Tetragonal NiCu8Al3 from first principles

This crystal was modelled from NiCu8Sn3 (I-4m2; itself made from Cu3Sn by substitution) by replacing Sn by Al.

The geometry is from PBEsol (VASP, 500 eV cutoff) under symmetry constraints.

Computing times, on virtual CPUs of a shared server
Method | k-points | One run
PBEsol (VASP) | 7×7×7 | 2.4 min on 6 CPUs
r2SCAN (VASP) | 7×7×7 | 9.2 min on 6 CPUs
One run is the wall time to compute the 12-atom cell from scratch, at fixed geometry with those k-points, plus any analysis of its bands, orbitals and charges, which differs between methods.

The cell's proportions changed by 39% as it relaxed. The density of states is a broadened average over interpolated bands, and can be 20% or more from the value at the Fermi level itself. The properties listed below are for a state with no moment on Ni.

The crystal is tetragonal (I-4m2). Its primitive cell in extended XYZ format, in Å:
12
Lattice="0 -3.6315 0 -3.6315 0 0 1.8158 -1.8158 -10.7947" pbc="T T T"
Ni 0 -1.816 -5.397
Cu 0 -3.632 -3.617
Cu -1.816 -3.632 -5.397
Cu -1.816 -3.632 -1.813
Cu -1.816 -1.816 -7.178
Cu 0 -1.816 -8.974
Cu -1.816 -1.816 0
Cu 0 -1.816 -1.82
Cu -1.816 -3.632 -8.982
Al 0 0 0
Al -1.816 -1.816 -3.663
Al 0 -3.632 -7.131

Method | Formation energy (eV/atom) | Volume per atom (Å³) | Density of states within 0.4 eV of E_F (states/eV per atom)
PBEsol | −0.231 | 11.86 | 0.35

It has no band gap in PBEsol, and the states at the Fermi level are mainly Cu d, Ni d and Cu p. The machine-learned potential SevenNet-0 has no result, as it relaxes the parent to another structure.